Relaxed structures: CuIn5Se8

In CuIn5Se8, every Cu atom was replaced by Li, Ag or Au. Each began in the structure of CuIn5Se8, and the atoms and the lattice relaxed within its symmetry.

LiIn5Se8 (F-43m), relaxed in PBEsol (GPAW):
{"group": "F-43m", "cell": {"a": 11.279}, "sites": [["In", "4d", 0.25, 0.25, 0.75], ["In", "16e", 0.1322, 0.1322, 0.1322], ["Li", "4b", 0, 0, 0.5], ["Se", "16e", 0.115, 0.115, 0.885], ["Se", "16e", 0.1295, 0.1295, 0.3705]]}

AgIn5Se8 (F-43m), relaxed in PBEsol (GPAW):
{"group": "F-43m", "cell": {"a": 11.328}, "sites": [["Ag", "4b", 0, 0, 0.5], ["In", "4d", 0.25, 0.25, 0.75], ["In", "16e", 0.1314, 0.1314, 0.1314], ["Se", "16e", 0.1152, 0.1152, 0.8848], ["Se", "16e", 0.131, 0.131, 0.369]]}

AuIn5Se8 (F-43m), relaxed in PBEsol (GPAW):
{"group": "F-43m", "cell": {"a": 11.322}, "sites": [["Au", "4b", 0, 0, 0.5], ["In", "4d", 0.25, 0.25, 0.75], ["In", "16e", 0.1309, 0.1309, 0.1309], ["Se", "16e", 0.1153, 0.1153, 0.8847], ["Se", "16e", 0.1306, 0.1306, 0.3694]]}
